Relaxed structures: In2GaAlO6

One point defect at a time was put into In2GaAlO6: Al vacancy; Ga vacancy; In vacancy (site 1 of 2). The perfect cell has 40 atoms. Its lattice was held, and the atoms relaxed.

A neutral Al vacancy in In2GaAlO6 (R3), 40-atom cell, spin-polarized, relaxed in PBEsol (VASP):
{"group": "R3", "cell": {"a": 10.354, "c": 14.05}, "sites": [["Al", "9b", 0.0001, 0.499, 0.6533], ["Ga", "3a", 0, 0, 0.3494], ["Ga", "9b", 0.1657, 0.8309, 0.6838], ["In", "3a", 0, 0, 0.1383], ["In", "3a", 0, 0, 0.8484], ["In", "9b", 0.0015, 0.5032, 0.8653], ["In", "9b", 0.0031, 0.4994, 0.1353], ["O", "9b", 0.0127, 0.3615, 0.7415], ["O", "9b", 0.0161, 0.8472, 0.7516], ["O", "9b", 0.017, 0.8256, 0.0759], ["O", "9b", 0.0213, 0.6693, 0.591], ["O", "9b", 0.0318, 0.1997, 0.5861], ["O", "9b", 0.1521, 0.4814, 0.5873], ["O", "9b", 0.1609, 0.0189, 0.2552], ["O", "9b", 0.18, 0.6946, 0.0773]]}

A neutral Ga vacancy in In2GaAlO6 (R3), 40-atom cell, spin-polarized, relaxed in PBEsol (VASP):
{"group": "R3", "cell": {"a": 10.354, "c": 14.05}, "sites": [["Al", "3a", 0, 0, 0.6517], ["Al", "9b", 0.0036, 0.498, 0.652], ["Ga", "9b", 0.1645, 0.8306, 0.6832], ["In", "3a", 0, 0, 0.161], ["In", "3a", 0, 0, 0.8631], ["In", "9b", 0.164, 0.3337, 0.4709], ["In", "9b", 0.1663, 0.8306, 0.2025], ["O", "9b", 0.009, 0.8583, 0.7408], ["O", "9b", 0.0108, 0.3214, 0.0737], ["O", "9b", 0.0155, 0.8297, 0.0772], ["O", "9b", 0.0268, 0.1714, 0.5856], ["O", "9b", 0.0274, 0.672, 0.5886], ["O", "9b", 0.1521, 0.4773, 0.5881], ["O", "9b", 0.1547, 0.7013, 0.0778], ["O", "9b", 0.177, 0.0226, 0.2509]]}

A neutral In vacancy (site 1 of 2) in In2GaAlO6 (R3), 40-atom cell, spin-polarized, relaxed in PBEsol (VASP):
{"group": "R3", "cell": {"a": 10.354, "c": 14.05}, "sites": [["Al", "3a", 0, 0, 0.6507], ["Al", "9b", 0.0033, 0.5021, 0.6533], ["Ga", "3a", 0, 0, 0.3351], ["Ga", "9b", 0.0039, 0.4998, 0.3507], ["In", "3a", 0, 0, 0.8639], ["In", "9b", 0.0041, 0.5011, 0.1399], ["In", "9b", 0.0197, 0.5094, 0.8637], ["O", "9b", 0.007, 0.8576, 0.7422], ["O", "9b", 0.0126, 0.3597, 0.7452], ["O", "9b", 0.0142, 0.81, 0.0742], ["O", "9b", 0.0166, 0.1722, 0.5886], ["O", "9b", 0.0237, 0.6733, 0.5861], ["O", "9b", 0.1507, 0.4777, 0.5903], ["O", "9b", 0.1691, 0.026, 0.2607], ["O", "9b", 0.175, 0.6919, 0.0757]]}
